Relaxed structures: HgZn4Te5

Films of HgZn4Te5 with (100) faces were cut to different thicknesses. Each has the bulk's composition, and bare surfaces. Indices refer to the conventional cell of the ordered crystal (Imm2). On the cubic axes of the simpler crystal in which Zn and Hg aren't told apart, (100) is of the type {110}. The in-plane lattice was held at the bulk's, and all atoms relaxed.

The (100) surface of HgZn4Te5 (Imm2), 4.3 Å film, relaxed in HSE06:
20
Lattice="6.229 0 0 0 22.0142 0 0 0 15.1732" pbc="T T F"
Te 1.378 8.686 6.168
Te 1.378 13.328 6.168
Te 1.165 0 6.297
Te 1.367 4.354 6.355
Te 1.367 17.661 6.355
Hg 0.19 11.007 7.148
Zn 0.264 6.565 7.207
Zn 0.264 15.449 7.207
Zn 0.207 2.213 7.316
Zn 0.207 19.801 7.316
Zn 3.322 8.794 7.857
Zn 3.322 13.22 7.857
Hg 3.305 0 8.025
Zn 3.378 4.442 7.966
Zn 3.378 17.572 7.966
Te 4.481 6.653 8.818
Te 4.481 15.361 8.818
Te 4.28 11.007 8.877
Te 4.492 2.321 9.005
Te 4.492 19.694 9.005

The (100) surface of HgZn4Te5 (Imm2), 4.3 Å film, relaxed in PBEsol:
20
Lattice="6.1542 0 0 0 21.7497 0 0 0 15.1732" pbc="T T F"
Te 1.362 8.573 6.17
Te 1.362 13.176 6.17
Te 1.133 0 6.281
Te 1.355 4.297 6.353
Te 1.355 17.452 6.353
Zn 0.267 6.479 7.22
Hg 0.183 10.875 7.167
Zn 0.267 15.27 7.22
Zn 0.205 2.185 7.322
Zn 0.205 19.565 7.322
Zn 3.282 8.69 7.851
Zn 3.282 13.059 7.851
Hg 3.26 0 8.006
Zn 3.344 4.395 7.953
Zn 3.344 17.354 7.953
Te 4.432 6.578 8.82
Te 4.432 15.172 8.82
Te 4.21 10.875 8.892
Te 4.439 2.301 9.003
Te 4.439 19.448 9.003

The (100) surface of HgZn4Te5 (Imm2), 4.3 Å film, relaxed in r2SCAN:
20
Lattice="6.2067 0 0 0 21.9349 0 0 0 15.1732" pbc="T T F"
Te 1.375 8.645 6.167
Te 1.375 13.29 6.167
Te 1.131 0 6.288
Te 1.367 4.332 6.368
Te 1.367 17.603 6.368
Zn 0.274 6.536 7.211
Hg 0.183 10.967 7.163
Zn 0.274 15.399 7.211
Zn 0.206 2.204 7.325
Zn 0.206 19.731 7.325
Zn 3.31 8.764 7.848
Zn 3.31 13.171 7.848
Hg 3.287 0 8.01
Zn 3.377 4.432 7.962
Zn 3.377 17.503 7.962
Te 4.47 6.636 8.805
Te 4.47 15.299 8.805
Te 4.234 10.967 8.886
Te 4.478 2.323 9.006
Te 4.478 19.612 9.006

The (100) surface of HgZn4Te5 (Imm2), 6.5 Å film, relaxed in HSE06:
30
Lattice="6.229 0 0 0 22.0142 0 0 0 17.3464" pbc="T T F"
Te 1.392 0 6.183
Te 1.593 8.654 6.325
Te 1.593 13.36 6.325
Te 1.563 4.358 6.359
Te 1.563 17.656 6.359
Zn 0.234 2.201 6.937
Hg 0.258 11.007 6.898
Zn 0.234 19.813 6.937
Zn 0.266 6.522 6.977
Zn 0.266 15.493 6.977
Hg 2.729 0 8.673
Te 4.513 2.258 8.673
Zn 2.895 4.408 8.673
Te 4.502 6.583 8.673
Zn 2.857 8.741 8.673
Te 4.314 11.007 8.673
Zn 2.857 13.273 8.673
Te 4.502 15.431 8.673
Zn 2.895 17.606 8.673
Te 4.513 19.756 8.673
Zn 0.234 2.201 10.409
Zn 0.266 6.522 10.37
Hg 0.258 11.007 10.449
Zn 0.266 15.493 10.37
Zn 0.234 19.813 10.409
Te 1.563 4.358 10.987
Te 1.593 8.654 11.022
Te 1.593 13.36 11.022
Te 1.563 17.656 10.987
Te 1.392 0 11.164

The (100) surface of HgZn4Te5 (Imm2), 6.5 Å film, relaxed in PBEsol:
30
Lattice="6.1542 0 0 0 21.7497 0 0 0 17.3464" pbc="T T F"
Te 1.368 0 6.182
Te 1.587 8.536 6.341
Te 1.587 13.213 6.341
Te 1.556 4.298 6.378
Te 1.556 17.452 6.378
Hg 0.261 10.875 6.948
Zn 0.241 2.168 6.989
Zn 0.28 6.434 7.03
Zn 0.28 15.316 7.03
Zn 0.241 19.581 6.989
Hg 2.66 0 8.673
Te 4.439 2.233 8.673
Zn 2.848 4.361 8.673
Te 4.434 6.504 8.673
Zn 2.803 8.627 8.673
Te 4.225 10.875 8.673
Zn 2.803 13.123 8.673
Te 4.434 15.246 8.673
Zn 2.848 17.389 8.673
Te 4.439 19.516 8.673
Zn 0.28 6.434 10.316
Zn 0.28 15.316 10.316
Zn 0.241 2.168 10.357
Hg 0.261 10.875 10.398
Zn 0.241 19.581 10.357
Te 1.556 4.298 10.969
Te 1.587 8.536 11.006
Te 1.587 13.213 11.006
Te 1.556 17.452 10.969
Te 1.368 0 11.165

The (100) surface of HgZn4Te5 (Imm2), 6.5 Å film, relaxed in r2SCAN:
30
Lattice="6.2067 0 0 0 21.9349 0 0 0 17.3464" pbc="T T F"
Te 1.368 0 6.165
Te 1.59 8.604 6.333
Te 1.59 13.331 6.333
Te 1.562 4.334 6.371
Te 1.562 17.601 6.371
Hg 0.261 10.967 6.927
Zn 0.242 2.189 6.964
Zn 0.28 6.485 7.008
Zn 0.28 15.45 7.008
Zn 0.242 19.746 6.964
Hg 2.675 0 8.673
Te 4.496 2.247 8.673
Zn 2.89 4.39 8.673
Te 4.486 6.557 8.673
Zn 2.836 8.699 8.673
Te 4.262 10.967 8.673
Zn 2.836 13.236 8.673
Te 4.486 15.378 8.673
Zn 2.89 17.545 8.673
Te 4.496 19.687 8.673
Zn 0.28 6.485 10.338
Zn 0.28 15.45 10.338
Zn 0.242 2.189 10.382
Hg 0.261 10.967 10.42
Zn 0.242 19.746 10.382
Te 1.562 4.334 10.976
Te 1.59 8.604 11.014
Te 1.59 13.331 11.014
Te 1.562 17.601 10.976
Te 1.368 0 11.181
